Relaxed structures: HfTi3C2N2

One point defect at a time was put into HfTi3C2N2: N vacancy (next to 6 Ti); C-on-N antisite (next to 6 Ti); N vacancy (next to 2 Hf and 4 Ti). The perfect cell has 32 atoms. Its lattice was held, and the atoms relaxed.

HfTi3C2N2 (P4/mmm), relaxed in PBEsol (Quantum ESPRESSO):
{"group": "P4/mmm", "cell": {"a": 4.358, "c": 4.314}, "sites": [["C", "2e", 0, 0.5, 0.5], ["Hf", "1d", 0.5, 0.5, 0.5], ["N", "1a", 0, 0, 0], ["N", "1c", 0.5, 0.5, 0], ["Ti", "1b", 0, 0, 0.5], ["Ti", "2f", 0, 0.5, 0]]}

A neutral N vacancy (next to 6 Ti) in HfTi3C2N2 (P4/mmm), 32-atom cell, relaxed in r2SCAN (VASP):
{"group": "I4/mmm", "cell": {"a": 8.784, "c": 8.684}, "sites": [["C", "16n", 0, 0.2483, 0.2484], ["Hf", "8f", 0.25, 0.25, 0.25], ["N", "2b", 0, 0, 0.5], ["N", "4c", 0, 0.5, 0], ["N", "8h", 0.2494, 0.2494, 0], ["Ti", "4d", 0, 0.5, 0.25], ["Ti", "4e", 0, 0, 0.2667], ["Ti", "8i", 0, 0.2657, 0], ["Ti", "8j", 0, 0.2537, 0.5]]}

A neutral N vacancy (next to 6 Ti) in HfTi3C2N2 (P4/mmm), 32-atom cell, relaxed in PBEsol (Quantum ESPRESSO):
{"group": "I4/mmm", "cell": {"a": 8.717, "c": 8.628}, "sites": [["C", "16n", 0, 0.2483, 0.2483], ["Hf", "8f", 0.25, 0.25, 0.25], ["N", "2b", 0, 0, 0.5], ["N", "4c", 0, 0.5, 0], ["N", "8h", 0.2491, 0.2491, 0], ["Ti", "4d", 0, 0.5, 0.25], ["Ti", "4e", 0, 0, 0.2671], ["Ti", "8i", 0, 0.2664, 0], ["Ti", "8j", 0, 0.2534, 0.5]]}

A neutral C-on-N antisite (next to 6 Ti) in HfTi3C2N2 (P4/mmm), 32-atom cell, relaxed in r2SCAN (VASP):
{"group": "I4/mmm", "cell": {"a": 8.784, "c": 8.684}, "sites": [["C", "2a", 0, 0, 0], ["C", "16n", 0, 0.2508, 0.2512], ["Hf", "8f", 0.25, 0.25, 0.25], ["N", "2b", 0, 0, 0.5], ["N", "4c", 0, 0.5, 0], ["N", "8h", 0.2493, 0.2493, 0.5], ["Ti", "4d", 0, 0.5, 0.25], ["Ti", "4e", 0, 0, 0.2522], ["Ti", "8i", 0, 0.2458, 0], ["Ti", "8j", 0, 0.2519, 0.5]]}

A neutral C-on-N antisite (next to 6 Ti) in HfTi3C2N2 (P4/mmm), 32-atom cell, relaxed in PBEsol (Quantum ESPRESSO):
{"group": "I4/mmm", "cell": {"a": 8.717, "c": 8.628}, "sites": [["C", "2a", 0, 0, 0], ["C", "16n", 0, 0.2507, 0.251], ["Hf", "8f", 0.25, 0.25, 0.25], ["N", "2b", 0, 0, 0.5], ["N", "4c", 0, 0.5, 0], ["N", "8h", 0.2494, 0.2494, 0.5], ["Ti", "4d", 0, 0.5, 0.25], ["Ti", "4e", 0, 0, 0.2519], ["Ti", "8i", 0, 0.2469, 0], ["Ti", "8j", 0, 0.2515, 0.5]]}

A neutral N vacancy (next to 2 Hf and 4 Ti) in HfTi3C2N2 (P4/mmm), 32-atom cell, relaxed in r2SCAN (VASP):
{"group": "I4/mmm", "cell": {"a": 8.784, "c": 8.684}, "sites": [["C", "16n", 0, 0.2492, 0.2476], ["Hf", "4d", 0, 0.5, 0.25], ["Hf", "4e", 0, 0, 0.2554], ["N", "2b", 0, 0, 0.5], ["N", "4c", 0, 0.5, 0], ["N", "8h", 0.2498, 0.2498, 0.5], ["Ti", "8f", 0.25, 0.25, 0.25], ["Ti", "8i", 0, 0.2625, 0], ["Ti", "8j", 0, 0.2516, 0.5]]}

A neutral N vacancy (next to 2 Hf and 4 Ti) in HfTi3C2N2 (P4/mmm), 32-atom cell, relaxed in PBEsol (Quantum ESPRESSO):
{"group": "I4/mmm", "cell": {"a": 8.717, "c": 8.628}, "sites": [["C", "16n", 0, 0.2492, 0.2476], ["Hf", "4d", 0, 0.5, 0.25], ["Hf", "4e", 0, 0, 0.2545], ["N", "2b", 0, 0, 0.5], ["N", "4c", 0, 0.5, 0], ["N", "8h", 0.25, 0.25, 0.5], ["Ti", "8f", 0.25, 0.25, 0.25], ["Ti", "8i", 0, 0.2633, 0], ["Ti", "8j", 0, 0.2513, 0.5]]}
